Y3NiTe (P21/m)

Y3NiTe was modelled from Y3CoTe (P21/m) by replacing Co by Ni.

r2SCAN: meta-GGA DFT, gave the structure
HSE06: hybrid DFT, relaxed for itself
PBEsol: plane-wave DFT, relaxed for itself
MACE-MPA-0: machine-learned potential, relaxed for itself

Computing times, on virtual CPUs of a shared Intel Xeon server
Method | k-points | One run
r2SCAN | 4×8×4 | 1.7 min on 4 CPUs
PBEsol | 4×8×4 | 1.7 min on 2 CPUs
r2SCAN (second run) | 4×8×4 | 1.9 min on 2 CPUs
HSE06 | 4×8×4 | 2.6 min on 16 CPUs
HSE12s | 4×8×4 | 2.2 min on 16 CPUs
MACE-MPA-0 | n/a | under 1 s on 1 CPU
PBEsol+DMFT (w2dynamics) | 8×4×4 | not given
One run is the wall time to compute the 10-atom cell from scratch, at fixed geometry with those k-points, plus any analysis of its bands, orbitals and charges, which differs between methods. DMFT's k-points and times are for primitive cells, which can have fewer atoms, and one run covers its bands and all the iterations of its loop.

The properties listed below are for a state with no moment on Ni. HSE06 tends to make a metal's bands too wide and its moments too large, so a GGA is often nearer to measurement. The density of states is a broadened average over interpolated bands, and can be 20% or more from the value at the Fermi level itself.

The crystal is monoclinic (P21/m). Its primitive cell in POSCAR format:
Y3NiTe
1.0
0 8.0555 -0.0476
3.9633 0 0
0 -2.2981 -8.1819
Ni Y Te
2 6 2
Direct
0.0635 0.75 0.5855
0.9365 0.25 0.4145
0.0654 0.75 0.2528
0.9346 0.25 0.7472
0.3077 0.75 0.9398
0.6923 0.25 0.0602
0.6876 0.75 0.4023
0.3124 0.25 0.5977
0.6172 0.75 0.758
0.3828 0.25 0.242

Property | r2SCAN | HSE06 | PBEsol | MACE-MPA-0
Formation energy (eV/atom) | −0.797 | −0.813 | −0.752 | −0.728
Volume per atom (Å³) | 26.17 | 26.15 | 24.96 | 26.16
Bulk modulus (GPa) | n/a | n/a | n/a | 52
Density of states within 0.4 eV of E_F (states/eV per atom) | 0.85 | 0.64 | 0.90 | n/a

It has no band gap in r2SCAN. It has none in HSE06 or HSE12s either. Dynamical mean-field theory (PBEsol+DMFT in w2dynamics; U = 8.5 eV and J = 0.93 eV on Ni d; a static U of 2 eV on Te p) describes the paramagnet at 600 K. Such results depend on U and J, and some true Mott insulators stay metals. The paramagnet is a Fermi liquid. It has a mass enhancement of 1.0 and no large unscreened d moment.

At 0 K, MACE-MPA-0 finds no imaginary vibration in a supercell of 20 atoms.